Relaxed structures: MgLa2TiO6

A uniaxial stress strained MgLa2TiO6 along [001]. Positive strain is tensile. Indices refer to the conventional cell of the ordered crystal (C2/m). The atoms and the rest of the lattice relaxed, so that the only stress is the imposed one.

MgLa2TiO6 (C2/m), -1.2% uniaxial strain along [001], relaxed in r2SCAN:
{"group": "C2/m", "cell": {"a": 9.616, "b": 5.553, "c": 5.526, "beta": 124.94}, "sites": [["La", "4i", 0.2497, 0.5, 0.2593], ["Mg", "2a", 0, 0, 0], ["O", "4i", 0.2423, 0.5, 0.8248], ["O", "8j", 0.0454, 0.255, 0.3017], ["Ti", "2d", 0, 0.5, 0.5]]}

MgLa2TiO6 (C2/m), -1.2% uniaxial strain along [001], relaxed in PBEsol:
{"group": "C2/m", "cell": {"a": 9.567, "b": 5.524, "c": 5.505, "beta": 124.95}, "sites": [["La", "4i", 0.2496, 0.5, 0.2605], ["Mg", "2a", 0, 0, 0], ["O", "4i", 0.2421, 0.5, 0.828], ["O", "8j", 0.0479, 0.2548, 0.3042], ["Ti", "2d", 0, 0.5, 0.5]]}

MgLa2TiO6 (C2/m), +1.2% uniaxial strain along [001], relaxed in r2SCAN:
{"group": "C2/m", "cell": {"a": 9.638, "b": 5.523, "c": 5.66, "beta": 125.8}, "sites": [["La", "4i", 0.2494, 0.5, 0.2571], ["Mg", "2a", 0, 0, 0], ["O", "4i", 0.2427, 0.5, 0.8284], ["O", "8j", 0.0465, 0.2546, 0.3045], ["Ti", "2d", 0, 0.5, 0.5]]}

MgLa2TiO6 (C2/m), +1.2% uniaxial strain along [001], relaxed in PBEsol:
{"group": "C2/m", "cell": {"a": 9.588, "b": 5.491, "c": 5.639, "beta": 125.81}, "sites": [["La", "4i", 0.2493, 0.5, 0.2583], ["Mg", "2a", 0, 0, 0], ["O", "4i", 0.2424, 0.5, 0.8316], ["O", "8j", 0.0489, 0.2545, 0.3071], ["Ti", "2d", 0, 0.5, 0.5]]}

MgLa2TiO6 (C2/m), +2.4% uniaxial strain along [001], relaxed in r2SCAN:
{"group": "C2/m", "cell": {"a": 9.65, "b": 5.509, "c": 5.727, "beta": 126.2}, "sites": [["La", "4i", 0.2494, 0.5, 0.2563], ["Mg", "2a", 0, 0, 0], ["O", "4i", 0.2429, 0.5, 0.8298], ["O", "8j", 0.047, 0.2544, 0.306], ["Ti", "2d", 0, 0.5, 0.5]]}

MgLa2TiO6 (C2/m), +2.4% uniaxial strain along [001], relaxed in PBEsol:
{"group": "C2/m", "cell": {"a": 9.601, "b": 5.475, "c": 5.706, "beta": 126.21}, "sites": [["La", "4i", 0.2492, 0.5, 0.2575], ["Mg", "2a", 0, 0, 0], ["O", "4i", 0.2426, 0.5, 0.8332], ["O", "8j", 0.0495, 0.2542, 0.3086], ["Ti", "2d", 0, 0.5, 0.5]]}

MgLa2TiO6 (C2/m), +2.4% uniaxial strain along [001], relaxed in r2SCAN+D3(BJ):
{"group": "C2/m", "cell": {"a": 9.615, "b": 5.487, "c": 5.711, "beta": 126.26}, "sites": [["La", "4i", 0.2492, 0.5, 0.2555], ["Mg", "2a", 0, 0, 0], ["O", "4i", 0.2434, 0.5, 0.8295], ["O", "8j", 0.0464, 0.2542, 0.305], ["Ti", "2d", 0, 0.5, 0.5]]}

MgLa2TiO6 (C2/m), +2.4% uniaxial strain along [001], other dimensions held, relaxed in r2SCAN:
{"group": "C2/m", "cell": {"a": 9.704, "b": 5.537, "c": 5.727, "beta": 126.02}, "sites": [["La", "4i", 0.2494, 0.5, 0.2576], ["Mg", "2a", 0, 0, 0], ["O", "4i", 0.2421, 0.5, 0.8299], ["O", "8j", 0.0477, 0.2548, 0.3069], ["Ti", "2d", 0, 0.5, 0.5]]}

MgLa2TiO6 (C2/m), +2.4% uniaxial strain along [001], other dimensions held, relaxed in PBEsol:
{"group": "C2/m", "cell": {"a": 9.654, "b": 5.507, "c": 5.706, "beta": 126.03}, "sites": [["La", "4i", 0.2493, 0.5, 0.2588], ["Mg", "2a", 0, 0, 0], ["O", "4i", 0.2418, 0.5, 0.8332], ["O", "8j", 0.0502, 0.2547, 0.3095], ["Ti", "2d", 0, 0.5, 0.5]]}
